Computed properties of LiInBiCl (P-6m2)

LiInBiCl was derived from LiAlPCl (P3m1; itself made from ZnS by substitution) by replacing Al by In, then replacing P by Bi.

We optimised the atoms and lattice with plane-wave PBE in VASP, keeping the symmetry. For comparison we relaxed it with the machine-learned potential PET-MAD-S 1.6.

Computing times, on virtual CPUs of a shared server
Method | k-points | One run
PBE (VASP) | 8×8×7 | not given
r2SCAN (GPAW) | 8×8×7 | 2.3 min on 4 CPUs
PET-MAD-S 1.6 | n/a | under 1 s on 1 CPU
One run is the wall time to compute the 4-atom cell from scratch, at fixed geometry with those k-points, plus any analysis of its bands, orbitals and charges, which differs between methods.

A machine-learned potential finds that this structure, once disturbed, distorts and gains at least 221 meV per atom. The density of states is a broadened average over interpolated bands, and can be 20% or more from the value at the Fermi level itself. The Fermi velocity is from interpolated bands, which at times puts it 10 to 20% too low.

The crystal is hexagonal (P-6m2). Its primitive cell in POSCAR format:
LiInBiCl
1.0
5.1441 0 0
-2.5721 4.455 0
0 0 5.9624
Li In Bi Cl
1 1 1 1
Direct
0.3333 0.6667 0.9375
0.6667 0.3333 0.4375
0.6667 0.3333 0.9375
0.3333 0.6667 0.4375

Formation energy (eV/atom): PBE gives −0.351, PET-MAD-S 1.6 gives −0.428
Volume per atom (Å³): PBE gives 34.16, PET-MAD-S 1.6 gives 32.94
Density of states at E_F (states/eV per atom): PBE gives 0.89
Mean Fermi velocity (10⁵ m/s): PBE gives 3.2

It has no band gap in PBE, and the states at the Fermi level are mainly Bi p. With 11×11×9 k-points in place of 8×8×7, PBE gives a density of states at E_F of 1.04 states/eV per atom.

At 0 K, PET-MAD-S 1.6 finds it unstable, with imaginary vibration at the zone centre (down to 193i cm⁻¹).